In7GaTe3Se5 (P3m1)

The starting structure is that of InSe (P6_3/mmc), with 3/8 of the Se replaced by Te and 1/8 of the In replaced by Ga in one ordered arrangement.

Method
HSE06+D3: hybrid DFT (VASP), gave the structure
r2SCAN+D3(BJ): meta-GGA DFT (VASP), relaxed for itself

Computing times, on virtual CPUs of a shared Intel Xeon server
Method | k-points | One run
HSE06+D3 (VASP) | 4×4×1 | not given
r2SCAN+D3(BJ) (VASP) | 7×7×1 | not given
TASK (GPAW) | 7×7×1 | 12 min on 6 CPUs
One run is the wall time to compute the 16-atom cell from scratch, at fixed geometry with those k-points, plus any analysis of its bands, orbitals and charges, which differs between methods. Semilocal runs correct the energies, forces and stresses of HSE06+D3 (VASP) for a coarse k-mesh, and a single run's time leaves them out.

Spin-orbit coupling is left out of the properties listed below, though the crystal holds Te. HSE06+D3 (VASP): In tests on layered crystals, this functional mostly had a layer's own lattice within 1%, but put the layers 2 to 3% too far apart. The HSE06+D3 k-mesh is coarse, which can put its gap about 0.05 eV off.

Properties
Property | Method and value
Band gap (eV) | HSE06+D3 gives 0.73, r2SCAN+D3(BJ) gives 0.39
Formation energy (eV/atom) | r2SCAN+D3(BJ) gives −0.548
Volume per atom (Å³) | HSE06+D3 gives 31.86, r2SCAN+D3(BJ) gives 31.32
Harmonic-mean electron mass (m_e) | r2SCAN+D3(BJ) gives 0.123

In HSE06+D3 the gap is direct; the valence edge is mainly Se p and Te p; the conduction edge is mainly Se p, Ga s and In s. Rev-vdW-DF2 in the program VASP disagrees on the formation energy, giving −0.387 eV/atom. Local-orbital PBEsol+D3 in the program SIESTA disagrees on the band gap, giving 0.14 eV.

Stability
At 0 K, the machine-learned potential MACE-MPA-0+D3(BJ) finds a vibration that is very soft or unstable.

Structure
The crystal is trigonal (P3m1). Its primitive cell in fractional coordinates:
a, b, c = 4.104, 4.104, 34.948 Å; α, β, γ = 90°, 90°, 120°
Ga 0.3333 0.6667 0.6667
Se 0.6667 0.3333 0.0462
Se 0.6667 0.3333 0.1951
Se 0.6667 0.3333 0.5572
Se 0.6667 0.3333 0.6955
Se 0.3333 0.6667 0.9515
In 0.3333 0.6667 0.1605
In 0.6667 0.3333 0.4161
In 0.6667 0.3333 0.3368
In 0.3333 0.6667 0.0806
In 0.6667 0.3333 0.9169
In 0.6667 0.3333 0.8373
In 0.3333 0.6667 0.5915
Te 0.3333 0.6667 0.2945
Te 0.3333 0.6667 0.4585
Te 0.3333 0.6667 0.7951